Relaxed structures: Ga6NP3As2

One point defect at a time was put into Ga6NP3As2: Ga-on-P antisite (site 3 of 3); Ga-on-As antisite (site 1 of 2); P interstitial. The perfect cell has 24 atoms. Its lattice was held, and the atoms relaxed.

Ga6NP3As2 (Pm), relaxed in r2SCAN+D3(BJ):
{"group": "Pm", "cell": {"a": 6.549, "b": 3.787, "c": 9.243, "beta": 90.32}, "sites": [["As", "1b", 0.1766, 0.5, 0.0865], ["As", "1b", 0.8252, 0.5, 0.4179], ["Ga", "1a", 0.3663, 0, 0.6863], ["Ga", "1a", 0.6565, 0, 0.3167], ["Ga", "1a", 0.9937, 0, 0.9999], ["Ga", "1b", 0.1767, 0.5, 0.3495], ["Ga", "1b", 0.5033, 0.5, 0.964], ["Ga", "1b", 0.797, 0.5, 0.6816], ["N", "1b", 0.5038, 0.5, 0.7506], ["P", "1a", 0.345, 0, 0.4325], ["P", "1a", 0.6564, 0, 0.0643], ["P", "1a", 0.9994, 0, 0.75]]}

Ga6NP3As2 (Pm), relaxed in HSE06:
{"group": "Pm", "cell": {"a": 6.576, "b": 3.821, "c": 9.288, "beta": 90.39}, "sites": [["As", "1b", 0.1759, 0.5, 0.0863], ["As", "1b", 0.825, 0.5, 0.4177], ["Ga", "1a", 0.364, 0, 0.6844], ["Ga", "1a", 0.6583, 0, 0.317], ["Ga", "1a", 0.9945, 0, 0.0018], ["Ga", "1b", 0.1771, 0.5, 0.3495], ["Ga", "1b", 0.5043, 0.5, 0.9642], ["Ga", "1b", 0.7972, 0.5, 0.6817], ["N", "1b", 0.5039, 0.5, 0.7507], ["P", "1a", 0.3452, 0, 0.4317], ["P", "1a", 0.6559, 0, 0.0638], ["P", "1a", 0.9987, 0, 0.7511]]}

A neutral Ga-on-P antisite (site 3 of 3) in Ga6NP3As2 (Pm), 24-atom cell, relaxed in r2SCAN:
24
Lattice="-6.5794 -3.8049 -0.0173 6.5794 -3.8049 0.0173 0.0245 3.8049 9.2831" pbc="T T T"
Ga 6.552 -3.805 0.032
P 2.276 -3.805 0.598
Ga -4.225 -3.805 0.694
As -1.188 -5.683 0.815
As -1.188 -1.926 0.815
Ga -4.352 -3.805 3.041
Ga 2.262 -3.805 2.951
Ga -1.163 -1.911 3.255
Ga 5.417 -1.894 3.272
As -5.439 -1.877 3.902
As 1.14 -1.928 3.919
P -2.254 -3.805 4.016
P -2.257 0 3.994
Ga -5.227 -1.896 6.323
Ga 1.353 -1.909 6.34
Ga -2.371 0 6.342
Ga 4.21 0 6.345
N -3.271 -1.953 6.889
N 3.308 -1.852 6.906
P 0.043 -3.805 7.002
P 0.029 0 6.965
Ga -3.296 -1.921 8.834
Ga 3.283 -1.884 8.851
Ga 0.075 0 9.278

A neutral Ga-on-P antisite (site 3 of 3) in Ga6NP3As2 (Pm), 24-atom cell, relaxed in PBEsol:
24
Lattice="-6.5653 -3.7967 -0.0197 6.5653 -3.7967 0.0197 0.0279 3.7967 9.2658" pbc="T T T"
Ga -0.002 0 0.023
P 2.273 -3.797 0.592
Ga -4.199 -3.797 0.695
As -1.193 -5.675 0.814
As -1.193 -1.919 0.814
Ga 2.264 -3.797 2.935
Ga -4.343 -3.797 3.04
Ga -1.163 -1.906 3.25
Ga 5.402 -1.891 3.27
As -5.427 -1.868 3.892
As 1.138 -1.929 3.912
P -2.251 -3.797 4.01
P -2.255 0 3.992
Ga -5.212 -1.89 6.314
Ga 1.354 -1.906 6.334
Ga -2.375 0 6.339
Ga 4.204 0 6.34
N -3.258 -1.946 6.867
N 3.307 -1.851 6.887
P 0.028 0 6.944
P 0.04 -3.797 6.986
Ga -3.286 -1.919 8.811
Ga 3.28 -1.878 8.83
Ga 0.075 0 9.26

A neutral Ga-on-P antisite (site 3 of 3) in Ga6NP3As2 (Pm), 24-atom cell, relaxed in r2SCAN+D3(BJ):
24
Lattice="-6.5489 -3.7866 -0.0182 6.5489 -3.7866 0.0182 0.0257 3.7866 9.2433" pbc="T T T"
Ga 6.528 -3.787 0.037
P 2.266 -3.787 0.592
Ga -4.201 -3.787 0.692
As -1.184 -5.657 0.814
As -1.184 -1.917 0.814
Ga 2.253 -3.787 2.933
Ga -4.334 -3.787 3.028
Ga -1.159 -1.902 3.243
Ga 5.39 -1.885 3.261
As -5.415 -1.865 3.884
As 1.134 -1.921 3.902
P -2.245 -3.787 4.001
P -2.249 0 3.98
Ga -5.202 -1.887 6.294
Ga 1.347 -1.9 6.312
Ga -2.363 0 6.318
Ga 4.194 0 6.321
N -3.251 -1.94 6.855
N 3.298 -1.846 6.873
P 0.027 0 6.931
P 0.041 -3.787 6.972
Ga -3.278 -1.911 8.795
Ga 3.271 -1.876 8.813
Ga 0.074 0 9.237

A neutral Ga-on-P antisite (site 3 of 3) in Ga6NP3As2 (Pm), 24-atom cell, relaxed in HSE06:
24
Lattice="-6.5762 -3.8207 -0.0221 6.5762 -3.8207 0.0221 0.0313 3.8207 9.2882" pbc="T T T"
Ga 6.526 -3.821 0.026
P 2.28 -3.821 0.598
Ga -4.182 -3.821 0.703
As -1.192 -5.7 0.821
As -1.192 -1.942 0.821
Ga -4.349 -3.821 3.05
Ga 2.261 -3.821 2.955
Ga -1.163 -1.92 3.266
Ga 5.414 -1.901 3.288
As -5.433 -1.883 3.901
As 1.143 -1.938 3.924
P -2.252 -3.821 4.019
P -2.256 0 4
Ga -5.215 -1.904 6.323
Ga 1.361 -1.916 6.345
Ga -2.366 0 6.349
Ga 4.215 0 6.348
N -3.262 -1.964 6.881
N 3.314 -1.856 6.904
P 0.047 -3.821 6.996
P 0.033 0 6.968
Ga -3.297 -1.943 8.821
Ga 3.279 -1.878 8.843
Ga 0.083 0 9.286

A neutral Ga-on-As antisite (site 1 of 2) in Ga6NP3As2 (Pm), 24-atom cell, relaxed in r2SCAN:
24
Lattice="-6.5794 -3.8049 -0.0173 6.5794 -3.8049 0.0173 0.0245 3.8049 9.2831" pbc="T T T"
P -4.291 -3.797 0.603
P 2.288 -3.813 0.62
As -1.155 -5.707 0.817
Ga -1.187 -1.902 0.892
Ga -4.314 -3.808 2.951
Ga 2.265 -3.802 2.969
Ga -1.172 -1.902 3.266
Ga 5.415 -1.902 3.294
As -5.421 -1.902 3.865
As 1.149 -1.902 3.873
P -2.265 -3.8 4.035
P -2.265 -0.005 4.035
Ga -5.227 -1.902 6.311
Ga 1.363 -1.902 6.288
Ga -2.409 0.004 6.368
Ga 4.171 -0.004 6.385
P 0.026 -3.789 6.929
P 0.026 -0.016 6.929
N -3.305 -1.902 6.972
N 3.259 -1.902 6.957
Ga -3.29 -1.902 8.944
Ga 3.313 -1.902 8.893
Ga -6.487 0.009 9.208
Ga 0.093 -0.009 9.225

A neutral Ga-on-As antisite (site 1 of 2) in Ga6NP3As2 (Pm), 24-atom cell, relaxed in PBEsol:
24
Lattice="-6.5653 -3.7967 -0.0197 6.5653 -3.7967 0.0197 0.0279 3.7967 9.2658" pbc="T T T"
P -4.273 -3.792 0.595
P 2.292 -3.802 0.614
As -1.138 -5.695 0.813
Ga -1.186 -1.898 0.897
Ga -4.306 -3.8 2.934
Ga 2.259 -3.793 2.954
Ga -1.183 -1.898 3.278
Ga 5.402 -1.898 3.288
As -5.408 -1.898 3.857
As 1.14 -1.898 3.863
P -2.267 -3.796 4.03
P -2.267 0 4.03
Ga -5.207 -1.898 6.302
Ga 1.367 -1.898 6.286
Ga -2.41 0.003 6.365
Ga 4.155 -0.003 6.385
P 0.025 -3.782 6.905
N 3.263 -1.898 6.945
P 0.025 -0.015 6.905
N -3.286 -1.898 6.952
Ga -3.264 -1.898 8.923
Ga 3.305 -1.898 8.881
Ga -6.468 -0.008 9.187
Ga 0.097 0.008 9.207

A neutral Ga-on-As antisite (site 1 of 2) in Ga6NP3As2 (Pm), 24-atom cell, relaxed in r2SCAN+D3(BJ):
24
Lattice="-6.5489 -3.7866 -0.0182 6.5489 -3.7866 0.0182 0.0257 3.7866 9.2433" pbc="T T T"
P -4.269 -3.778 0.598
P 2.28 -3.795 0.616
As -1.148 -5.68 0.816
Ga -1.184 -1.893 0.892
Ga -4.293 -3.79 2.934
Ga 2.256 -3.784 2.952
Ga -1.168 -1.893 3.255
Ga 5.389 -1.893 3.282
As -5.396 -1.893 3.847
As 1.143 -1.893 3.856
P -2.256 -3.782 4.02
P -2.256 -0.004 4.02
Ga -5.202 -1.893 6.282
Ga 1.358 -1.893 6.261
Ga -2.398 0.003 6.343
Ga 4.151 -0.003 6.361
P 0.023 -3.771 6.897
N -3.285 -1.893 6.938
N 3.248 -1.893 6.925
P 0.023 -0.015 6.897
Ga -3.269 -1.893 8.905
Ga 3.305 -1.893 8.856
Ga -6.457 0.005 9.168
Ga 0.092 -0.005 9.186

A neutral P interstitial in Ga6NP3As2 (Pm), 24-atom cell, relaxed in r2SCAN:
25
Lattice="-6.5794 -3.8049 -0.0173 6.5794 -3.8049 0.0173 0.0245 3.8049 9.2831" pbc="T T T"
P -4.25 -3.722 0.548
P 2.232 -3.729 0.735
As -0.991 -1.977 0.701
As -1.17 -5.78 0.827
Ga -4.329 -3.852 2.902
Ga 2.224 -3.821 3.046
Ga -1.264 -2.092 3.037
Ga 5.388 -2.032 3.305
As 0.986 -1.92 3.677
As -5.442 -1.966 3.86
P -2.237 -0.205 3.933
P -2.302 -3.925 4.042
Ga 0.961 -2.003 6.019
P 3.196 -2.3 6.334
Ga -5.225 -1.989 6.276
Ga -2.248 -0.446 6.291
Ga -2.295 -3.55 6.414
P 0.019 -3.889 6.934
N -3.299 -1.968 6.987
P 0.05 -0.103 6.95
N 3.578 -1.174 7.436
Ga -3.3 -1.888 8.977
Ga 3.425 -1.724 9.235
Ga -6.449 0.013 9.237
Ga 0.105 -0.153 9.258

A neutral P interstitial in Ga6NP3As2 (Pm), 24-atom cell, relaxed in PBEsol:
25
Lattice="-6.5653 -3.7967 -0.0197 6.5653 -3.7967 0.0197 0.0279 3.7967 9.2658" pbc="T T T"
P -4.235 -3.704 0.55
P 2.248 -3.734 0.745
As -0.989 -1.985 0.672
As -1.174 -5.767 0.857
Ga -4.318 -3.833 2.898
Ga -1.31 -2.107 3.008
Ga 2.233 -3.794 3.056
Ga 5.386 -2.035 3.333
As 0.95 -1.901 3.636
As -5.416 -1.947 3.871
P -2.224 -0.211 3.953
P -2.308 -3.934 4.061
Ga 0.96 -2.007 5.984
P 3.241 -2.274 6.18
Ga -5.205 -1.983 6.285
Ga -2.234 -0.448 6.319
Ga -2.286 -3.52 6.421
P 0.025 -3.876 6.936
P 0.067 -0.114 6.947
N -3.295 -1.955 7.005
N 3.518 -1.178 7.367
Ga -3.294 -1.883 8.985
Ga 3.419 -1.73 9.165
Ga -6.431 0.02 9.237
Ga 0.129 -0.174 9.252

A neutral P interstitial in Ga6NP3As2 (Pm), 24-atom cell, relaxed in r2SCAN+D3(BJ):
25
Lattice="-6.5489 -3.7866 -0.0182 6.5489 -3.7866 0.0182 0.0257 3.7866 9.2433" pbc="T T T"
P -4.231 -3.702 0.543
P 2.226 -3.711 0.74
As -0.986 -1.973 0.689
As -1.168 -5.755 0.832
Ga -4.311 -3.831 2.885
Ga 2.216 -3.798 3.041
Ga -1.269 -2.088 3.015
Ga 5.365 -2.025 3.298
As 0.972 -1.906 3.653
As -5.414 -1.955 3.848
P -2.224 -0.207 3.923
P -2.295 -3.911 4.027
Ga 0.959 -1.997 5.986
P 3.192 -2.286 6.288
Ga -5.196 -1.978 6.253
Ga -2.225 -0.442 6.273
Ga -2.282 -3.527 6.384
P 0.019 -3.871 6.903
P 0.06 -0.105 6.924
N -3.282 -1.954 6.961
N 3.544 -1.16 7.399
Ga -3.283 -1.879 8.942
Ga 3.408 -1.718 9.19
Ga 0.112 -0.161 9.222
Ga -6.42 0.013 9.197

A neutral P interstitial in Ga6NP3As2 (Pm), 24-atom cell, relaxed in HSE06:
25
Lattice="-6.5762 -3.8207 -0.0221 6.5762 -3.8207 0.0221 0.0313 3.8207 9.2882" pbc="T T T"
P -4.238 -3.734 0.543
P 2.232 -3.746 0.731
As -0.986 -1.983 0.704
As -1.173 -5.806 0.83
Ga -4.322 -3.871 2.9
Ga 2.226 -3.839 3.048
Ga -1.259 -2.109 3.041
Ga 5.386 -2.045 3.317
As 0.993 -1.931 3.68
As -5.433 -1.978 3.857
P -2.231 -0.213 3.93
P -2.297 -3.948 4.05
Ga 0.952 -1.996 6.027
P 3.184 -2.311 6.343
Ga -5.217 -1.987 6.276
Ga -2.255 -0.45 6.287
Ga -2.292 -3.566 6.422
P 0.029 -3.895 6.941
N -3.293 -1.977 6.987
P 0.041 -0.091 6.953
N 3.605 -1.194 7.431
Ga -3.295 -1.895 8.976
Ga 3.436 -1.727 9.233
Ga -6.435 0.016 9.243
Ga 0.106 -0.155 9.265
